Relaxed structures: KBiHf2O6

Biaxial strain was applied to KBiHf2O6 in the (001) plane. Positive strain is tensile. Indices refer to the conventional cell of the ordered crystal (Amm2). The atoms and the rest of the lattice relaxed, so that the only stress is the imposed one.

KBiHf2O6 (Amm2), +1.5% biaxial strain in the (001) plane, relaxed in PBE (VASP):
{"group": "Amm2", "cell": {"a": 8.427, "b": 5.899, "c": 5.896}, "sites": [["Bi", "2a", 0, 0, 0.9064], ["Hf", "4c", 0.2564, 0, 0.4989], ["K", "2b", 0.5, 0, 0.9957], ["O", "2a", 0, 0, 0.5386], ["O", "2b", 0.5, 0, 0.5026], ["O", "8f", 0.227, 0.2349, 0.7792]]}

KBiHf2O6 (Amm2), +3% biaxial strain in the (001) plane, relaxed in PBE (VASP):
{"group": "Amm2", "cell": {"a": 8.552, "b": 5.987, "c": 5.826}, "sites": [["Bi", "2a", 0, 0, 0.9062], ["Hf", "4c", 0.2573, 0, 0.4992], ["K", "2b", 0.5, 0, 0.9952], ["O", "2a", 0, 0, 0.5364], ["O", "2b", 0.5, 0, 0.5003], ["O", "8f", 0.2271, 0.2339, 0.7804]]}

KBiHf2O6 (Amm2), +4.5% biaxial strain in the (001) plane, relaxed in PBE (VASP):
{"group": "Amm2", "cell": {"a": 8.676, "b": 6.074, "c": 5.761}, "sites": [["Bi", "2a", 0, 0, 0.9058], ["Hf", "4c", 0.2582, 0, 0.4994], ["K", "2b", 0.5, 0, 0.9947], ["O", "2a", 0, 0, 0.5342], ["O", "2b", 0.5, 0, 0.4986], ["O", "8f", 0.2274, 0.233, 0.7814]]}

KBiHf2O6 (Amm2), +4.5% biaxial strain in the (001) plane, other dimensions held, relaxed in PBE (VASP):
{"group": "Amm2", "cell": {"a": 8.676, "b": 6.074, "c": 5.968}, "sites": [["Bi", "2a", 0, 0, 0.8973], ["Hf", "4c", 0.2575, 0, 0.498], ["K", "2b", 0.5, 0, 0.9923], ["O", "2a", 0, 0, 0.5391], ["O", "2b", 0.5, 0, 0.5011], ["O", "8f", 0.2276, 0.2355, 0.783]]}
